Crystal record: Pt2Ni3AgAl6 (Amm2)

Pt2Ni3AgAl6 was modelled from Pt2Ni3CuAl6 (Amm2; itself made from NiAl by substitution) by replacing Cu by Ag.

r2SCAN: meta-GGA DFT (VASP), gave the structure
PET-OMat-S: machine-learned potential, relaxed for itself

Computing times, on virtual CPUs of a shared Intel Xeon server
Method | k-points | One run
r2SCAN (VASP) | 11×6×6 | 5.4 min on 16 CPUs
MS-B86bl (VASP) | 11×6×6 | 8.3 min on 8 CPUs
PET-OMat-S | n/a | under 1 s on 1 CPU
One run is the wall time to compute the 12-atom cell from scratch, at fixed geometry with those k-points, plus any analysis of its bands, orbitals and charges, which differs between methods.

The properties listed below are for a state with no moment on Ni. The density of states is a broadened average over interpolated bands, and can be 20% or more from the value at the Fermi level itself.

Property | Method and value
Formation energy (eV/atom) | r2SCAN gives −0.666, PET-OMat-S gives −0.632
Volume per atom (Å³) | r2SCAN gives 13.33, PET-OMat-S gives 13.64
Bulk modulus (GPa) | PET-OMat-S gives 151
Density of states within 0.4 eV of E_F (states/eV per atom) | r2SCAN gives 0.32

It has no band gap in r2SCAN, and the states at the Fermi level are mainly Ni d and Pt d. The force field EAM has no result, as it relaxes the crystal to another structure.

At 0 K, PET-OMat-S finds no imaginary vibration in a supercell of 48 atoms.

The crystal is orthorhombic (Amm2). Its primitive cell in fractional coordinates:
a, b, c = 2.925, 9.432, 9.432 Å; α, β, γ = 37.92°, 90°, 90°
Al 0.5 0.8546 0.309
Al 0.5 0.0036 0.5126
Al 0.5 0.1399 0.6812
Al 0.5 0.309 0.8546
Al 0.5 0.5126 0.0036
Al 0.5 0.6812 0.1399
Ni 0 0.996 0.996
Ni 0 0.3365 0.3365
Ni 0 0.8319 0.8319
Ag 0 0.4953 0.4953
Pt 0 0.1756 0.1756
Pt 0 0.6637 0.6637